Crystal record: MgCdZn2Te4 (I-42m)

The starting structure is a calculated one from the Alexandria database (agm004872518).

r2SCAN: meta-GGA DFT (our DFT code), gave the structure
HSE06: hybrid DFT (VASP), at the r2SCAN geometry
PBEsol: plane-wave DFT (our DFT code), relaxed for itself
PET-OMAD-S: machine-learned potential, relaxed for itself

Computing times, on virtual CPUs of a shared AMD EPYC server
Method | k-points | One run
r2SCAN (our DFT code) | 6×6×6 | 1.8 min on 1 CPU
PBEsol (our DFT code) | 6×6×6 | 65 s on 1 CPU
r2SCAN+D3(BJ) (our DFT code) | 6×6×6 | 51 s on 1 CPU
MGGAC (VASP) | 6×6×6 | not given
HSE06 (VASP) | 3×3×3 | not given
DD-RSH-CAM (VASP) | 3×3×3 | not given
PET-OMAD-S | n/a | under 1 s on 1 CPU
One run is the wall time to compute the 8-atom cell from scratch, at fixed geometry with those k-points, plus any analysis of its bands, orbitals and charges, which differs between methods. One run of DD-RSH-CAM (VASP) leaves out the run for its permittivity.

Spin-orbit coupling is left out of the properties listed below, though the crystal holds Te.

The crystal is tetragonal (I-42m). Its primitive cell in POSCAR format:
MgCdZn2Te4
1.0
-3.1406 3.1406 6.3769
3.1406 -3.1406 6.3769
3.1406 3.1406 -6.3769
Mg Zn Cd Te
1 2 1 4
Direct
0 0 0
0.25 0.75 0.5
0.75 0.25 0.5
0.5 0.5 0
0.887 0.3807 0
0.6193 0.6193 0.5062
0.3807 0.887 0
0.113 0.113 0.4938

Mg has 4 Te at 2.78 Å; Zn has 4 Te at 2.67 Å; Cd has 4 Te at 2.82 Å.

At 0 K, r2SCAN finds no imaginary vibration at the zone centre.

Property | Method and value
Band gap (eV) | r2SCAN gives 1.79, HSE06 gives 2.16, PBEsol gives 1.24
Formation energy (eV/atom) | r2SCAN gives −0.673, PBEsol gives −0.488, PET-OMAD-S gives −0.490
Volume per atom (Å³) | r2SCAN gives 31.45, PBEsol gives 30.73, PET-OMAD-S gives 30.79
Mean static permittivity | r2SCAN gives 9.8
Bulk modulus (GPa) | PET-OMAD-S gives 42
Harmonic-mean electron mass (m_e) | r2SCAN gives 0.134
Harmonic-mean hole mass (m_e) | r2SCAN gives 0.30
Long-wavelength refractive index | r2SCAN gives 2.63

In r2SCAN the gap is direct; the valence edge is mainly Te p; the conduction edge is mainly Zn s and Te s.